Trigonal Hg5Se3Te2 from first principles

Hg5Se3Te2 was built from Cd5Se3Te2 (R3m; itself made from CdSe by substitution) by replacing Cd by Hg.

Our DFT code relaxed the cell in r2SCAN, with our DFT code's soft PAW datasets, plane waves to 500 eV, Gaussian smearing of 0.02 eV. A copy was also relaxed with PBEsol (our DFT code).

Computing times, on virtual CPUs of a shared AMD EPYC server
Method | k-points | One run
r2SCAN (our DFT code) | 7×7×7 | 2.3 min on 2 CPUs
PBEsol (our DFT code) | 7×7×7 | 2.8 min on 1 CPU
HSEsol+SOC (our DFT code) | 4×4×4 | 4.9 min on 16 CPUs
HSE06 (our DFT code) | 4×4×4 | 93 s on 4 CPUs
One run is the wall time to compute the 10-atom cell from scratch, at fixed geometry with those k-points, plus any analysis of its bands, orbitals and charges, which differs between methods. Semilocal runs correct the energies, forces and stresses of HSE06 (our DFT code) for a coarse k-mesh, and a single run's time leaves them out.

For the thermal conductivity, force constants were fitted to randomly displaced supercells, with k-meshes of their own, for the phonons' Boltzmann equation with three-phonon, four-phonon and isotope scattering. The crystal is perfect, ordered and at its 0 K volume, and conduction and scattering by electrons are left out. With PBEsol, half of about 90 measured crystals came within a fifth and nine in ten within a factor of 1.7, not counting the softest and most anharmonic, for which no value is given. Heat that tunnels between modes is added, by Wigner's formula. Where a gap was too narrow for Born charges, long-range dipole forces are left out, which in tests changed a value by up to about 10%. Where vibrations are sensitive to thermal motion, as here, PBEsol has typically come out a sixth too low. A random alloy can conduct several times less than an ordered one, and tens of times less if its masses differ widely.

Property | r2SCAN | PBEsol
Formation energy (eV/atom) | −0.217 | −0.170
Volume per atom (Å³) | 31.90 | 31.06
Mean lattice thermal conductivity at 300 K (W/(m K)) | n/a | 0.82
Bulk modulus (GPa) | n/a | 47

It has no band gap in r2SCAN. It has none in HSE06 either. In VASP, PBEsol gives a mean lattice thermal conductivity at 300 K of 1.00 W/(m K) (while in our DFT code it gives 0.82 W/(m K)).

At 0 K, r2SCAN finds no imaginary vibration at the zone centre, though the machine-learned potential PET-OMAD-S finds a vibration that is very soft or unstable.

The crystal is trigonal (R3m). Its primitive cell in extended XYZ format, in Å:
10
Lattice="-4.4864 0 0 2.2432 -3.8853 0 2.2432 1.2951 18.2984" pbc="T T T"
Se 0 0 13.651
Se 0 -2.59 10.156
Se 0 0 2.753
Hg 0 0 0.088
Hg 2.243 -1.295 14.48
Hg 0 0 10.967
Hg 0 -2.59 7.493
Hg -2.243 -1.295 3.587
Te 2.243 -1.295 17.319
Te -2.243 -1.295 6.424